Monoclinic Ni3In2Sb2 from first principles

The starting structure is that of Ni3Sn4 (C2/m), with Sn replaced by equal parts of In and Sb in one ordered arrangement.

We optimised the atoms and lattice with plane-wave PBE, keeping the symmetry. For comparison we relaxed it with the machine-learned potential MACE-MPA-0.

Computing times, on virtual CPUs of a shared Intel Xeon (Granite Rapids) server
Method | k-points | One run
PBE | 10×10×7 | 1.9 min on 4 CPUs
r2SCAN | 10×10×7 | 6.6 min on 1 CPU
MACE-MPA-0 | n/a | under 1 s on 1 CPU
One run is the wall time to compute the 7-atom cell from scratch, at fixed geometry with those k-points, plus any analysis of its bands, orbitals and charges, which differs between methods.

The density of states is a broadened average over interpolated bands, and can be 20% or more from the value at the Fermi level itself. The properties listed below are for a state with no moment on Ni.

Formation energy (eV/atom): PBE gives −0.181, MACE-MPA-0 gives −0.189
Volume per atom (Å³): PBE gives 18.42, MACE-MPA-0 gives 18.40
Bulk modulus (GPa): MACE-MPA-0 gives 88
Density of states at E_F (states/eV per atom): PBE gives 0.46
Highest phonon at Γ (cm⁻¹): PBE gives 228, MACE-MPA-0 gives 216

It has no band gap in PBE.

At 0 K, PBE finds no imaginary vibration at the zone centre.

data_Ni3In2Sb2
_symmetry_space_group_name_H-M 'Cm'
_symmetry_Int_Tables_number 8
_cell_length_a 12.392
_cell_length_b 4.069
_cell_length_c 5.291
_cell_angle_alpha 90
_cell_angle_beta 104.88
_cell_angle_gamma 90
loop_
_atom_site_label
_atom_site_fract_x
_atom_site_fract_y
_atom_site_fract_z
Ni1 0.993 0 0.0032
Ni2 0.7901 0 0.664
Ni3 0.2232 0 0.3393
In1 0.5752 0 0.316
In2 0.1656 0 0.8049
Sb1 0.4301 0 0.6941
Sb2 0.8227 0 0.1786